Crystal record: InGa4P2N2Sb (Cm)

InGa4P2N2Sb was derived from InGa4As4Sb (Cm; itself made from GaAs by substitution) by replacing As by P, then replacing 50% of the P by N in an ordered pattern.

VASP relaxed the cell in r2SCAN, with PBE PAW potentials (N, P, Ga_d, In_d, Sb), a 520 eV cutoff, Gaussian smearing of 0.1 eV. A copy was also relaxed with PBEsol (VASP) and the machine-learned potential PET-OMat-S.

Computing times, on virtual CPUs of a shared Intel Xeon server
Method | k-points | One run
r2SCAN (VASP) | 8×8×8 | 3.2 min on 16 CPUs
PBEsol (VASP) | 8×8×8 | 2.6 min on 12 CPUs
HSE06 (VASP) | 5×5×5 | 2.1 h on 16 CPUs
PET-OMat-S | n/a | under 1 s on 1 CPU
One run is the wall time to compute the 10-atom cell from scratch, at fixed geometry with those k-points, plus any analysis of its bands, orbitals and charges, which differs between methods.

In a related crystal, the density of states within 0.4 eV of E_F still moved on a denser k-mesh. The formation energy's elemental references include orthorhombic P. The density of states is a broadened average over interpolated bands, and can be 20% or more from the value at the Fermi level itself.

The crystal is monoclinic, Cm (No. 8), with a = 12.486 Å, b = 3.720 Å, c = 9.247 Å, β = 120.0°. Its sites are Ga 2a (0.9590, 0, 0.960), 2a (0.8187, 0, 0.265), 2a (0.6214, 0, 0.391), 2a (0.2187, 0, 0.791); N 2a (0.7997, 0, 0.462), 2a (0.3901, 0, 0.843); P 2a (0.6082, 0, 0.637), 2a (0.0004, 0, 0.243); In 2a (0.3902, 0, 0.605); Sb 2a (0.1937, 0, 0.053).

At 0 K, PET-OMat-S finds no imaginary vibration in a supercell of 40 atoms. Its r2SCAN energy of mixing from InGa4P4Sb and InGa4N4Sb in the Cm structure is +49 meV/atom.

Property | Method and value
Formation energy (eV/atom) | r2SCAN gives −0.251, PBEsol gives −0.180, PET-OMat-S gives −0.161
Volume per atom (Å³) | r2SCAN gives 18.60, PBEsol gives 18.40, PET-OMat-S gives 19.09
Bulk modulus (GPa) | PET-OMat-S gives 80
Density of states within 0.4 eV of E_F (states/eV per atom) | r2SCAN gives 0.09, PBEsol gives 0.10

It has no band gap in r2SCAN.